Pt2Pd4GeSi2 (Amm2)

The starting structure is that of Pd2Si (P-62m), with 1/3 of the Pd replaced by Pt and 1/3 of the Si replaced by Ge in one ordered arrangement.

How was it computed?
We optimised the atoms and lattice with plane-wave PBE, keeping the symmetry. For comparison we relaxed it with the machine-learned potential SevenNet-l3i5.

Computing times, on virtual CPUs of a shared Intel Xeon (Granite Rapids) server
Method | k-points | One run
PBE | 8×5×5 | 2.8 min on 1 CPU
r2SCAN | 8×5×5 | 1.8 min on 1 CPU
SevenNet-l3i5 | n/a | under 1 s on 1 CPU
One run is the wall time to compute the 9-atom cell from scratch, at fixed geometry with those k-points, plus any analysis of its bands, orbitals and charges, which differs between methods.

The density of states is a broadened average over interpolated bands, and can be 20% or more from the value at the Fermi level itself.

Where are the atoms?
Orthorhombic, Amm2 (No. 38), with a = 3.625 Å, b = 11.023 Å, c = 6.771 Å
Si 4d (0, 0.1612, 0.490)
Ge 2b (1/2, 0, 0.992)
Pd 4d (0, 0.1381, 0.131), 4e (1/2, 0.2896, 0.328)
Pt 2a (0, 0, 0.723), 2b (1/2, 0, 0.389)

What does the calculation predict?
Property | Method and value
Formation energy (eV/atom) | PBE gives −0.598, SevenNet-l3i5 gives −0.616
Volume per atom (Å³) | PBE gives 15.03, SevenNet-l3i5 gives 15.03
Bulk modulus (GPa) | PBE gives 160, SevenNet-l3i5 gives 169
Density of states at E_F (states/eV per atom) | PBE gives 0.22
Shear modulus (GPa) | PBE gives 43, SevenNet-l3i5 gives 31
Debye temperature from elasticity (K) | PBE gives 261, SevenNet-l3i5 gives 225
Highest phonon at Γ (cm⁻¹) | PBE gives 380, SevenNet-l3i5 gives 395

It has no band gap in PBE.

What is known of its stability?
At 0 K, PBE finds no imaginary vibration at the zone centre.